Crystal record: MgLu2O4 (I4/mmm)

The starting structure is that of MgLa2O4 (I4/mmm), with La replaced by Lu.

Method
The geometry is from LDA (VASP, 520 eV cutoff) under symmetry constraints. Single-point runs followed with the hybrid HSE06@PBE (GPAW) and TASK (GPAW). Values from the machine-learned potential MACE-MPA-0+D3(BJ) follow a separate relaxation.

A machine-learned potential finds that this structure, once disturbed, distorts and gains at least 261 meV per atom. LDA (VASP): With the Lu_3 pseudopotential, Lu's bonds to O and F come out up to about 1% shorter than in all-electron runs with the same functional, and volumes up to 4% smaller.

Structure
{"space_group": "I4/mmm (No. 139)", "abc_angstrom": [3.667, 3.667, 11.286], "angles": [90, 90, 90], "sites": [["O", "4c", 0, 0.5, 0], ["O", "4e", 0, 0, 0.1825], ["Mg", "2a", 0, 0, 0], ["Lu", "4e", 0, 0, 0.3652]]}

Mg has 6 O at 1.83 to 2.06 Å.

Stability
At 0 K, LDA finds it unstable, with imaginary vibration at the zone centre (down to 149i cm⁻¹).

Properties
Property | Method and value
Band gap (eV) | LDA gives 3.39, HSE06@PBE gives 5.20, TASK gives 5.06
Formation energy (eV/atom) | LDA gives −3.534, MACE-MPA-0+D3(BJ) gives −3.340
Volume per atom (Å³) | LDA gives 10.84, MACE-MPA-0+D3(BJ) gives 11.24
Harmonic-mean electron mass (m_e) | LDA gives 0.487, TASK gives 0.500
Harmonic-mean hole mass (m_e) | TASK gives 1.47
Mean electronic permittivity | LDA gives 4.48

In LDA the gap is indirect; the valence edge is mainly O p; the conduction edge is mainly Lu d. Local-orbital PBE in the program CP2K disagrees on the harmonic-mean electron mass, giving 0.334 m_e.

Computing times, on virtual CPUs of a shared server
Method | k-points | One run
LDA (VASP) | 8×8×8 | not given
TASK (GPAW) | 8×8×8 | 6.7 min on 4 CPUs
HSE06@PBE (GPAW) | 4×4×4 | 7 min on 4 CPUs
MACE-MPA-0+D3(BJ) | n/a | under 1 s on 1 CPU
One run is the wall time to compute the 7-atom cell from scratch, at fixed geometry with those k-points, plus any analysis of its bands, orbitals and charges, which differs between methods.